Crystal record: Ru2Rh4In5Ga (I4mm)

Ru2Rh4In5Ga was built from RuRh2Ga3 (P4/mmm) by replacing 83.3% of the Ga by In in an ordered pattern.

We optimised the atoms and lattice with plane-wave r2SCAN, keeping the symmetry. For comparison we relaxed it with the hybrid HISS and PBEsol.

Computing times, on virtual CPUs of a shared AMD EPYC server
Method | k-points | One run
r2SCAN | 7×7×7 | 2.3 min on 1 CPU
PBEsol | 7×7×7 | 67 s on 1 CPU
HISS | 7×7×7 | 57 s on 16 CPUs
One run is the wall time to compute the 12-atom cell from scratch, at fixed geometry with those k-points, plus any analysis of its bands, orbitals and charges, which differs between methods.

HISS tends to make a metal's bands too wide and its moments too large, so a GGA is often nearer to measurement. HISS is a doubly range-separated hybrid on PBE, with exact exchange only at middle range. The density of states is a broadened average over interpolated bands, and can be 20% or more from the value at the Fermi level itself.

The crystal is tetragonal (I4mm). Its primitive cell in fractional coordinates:
a, b, c = 4.492, 4.492, 10.002 Å; α, β, γ = 102.98°, 102.98°, 90°
In 0.2492 0.7492 0.4984
In 0.7476 0.2476 0.4951
In 0.0832 0.5832 0.1664
In 0.4198 0.9198 0.8397
In 0.9195 0.4195 0.839
Ga 0.5782 0.0782 0.1565
Ru 0.0045 0.0045 0.009
Ru 0.5045 0.5045 0.009
Rh 0.1639 0.1639 0.3279
Rh 0.6639 0.6639 0.3279
Rh 0.3328 0.3328 0.6656
Rh 0.8328 0.8328 0.6656

Property | Method and value
Formation energy (eV/atom) | r2SCAN gives −0.390, PBEsol gives −0.316
Volume per atom (Å³) | r2SCAN gives 15.95, HISS gives 15.63, PBEsol gives 15.73
Bulk modulus (GPa) | PBEsol gives 183
Density of states within 0.4 eV of E_F (states/eV per atom) | r2SCAN gives 0.38, HISS gives 0.19, PBEsol gives 0.43

It has no band gap in r2SCAN, and the states at the Fermi level are mainly Rh d and Ru d. It has none in HISS either.

At 0 K, r2SCAN finds no imaginary vibration at the zone centre. Its r2SCAN energy of mixing from RuRh2Ga3 and RuRh2In3 in the P4/mmm structure is +22 meV/atom.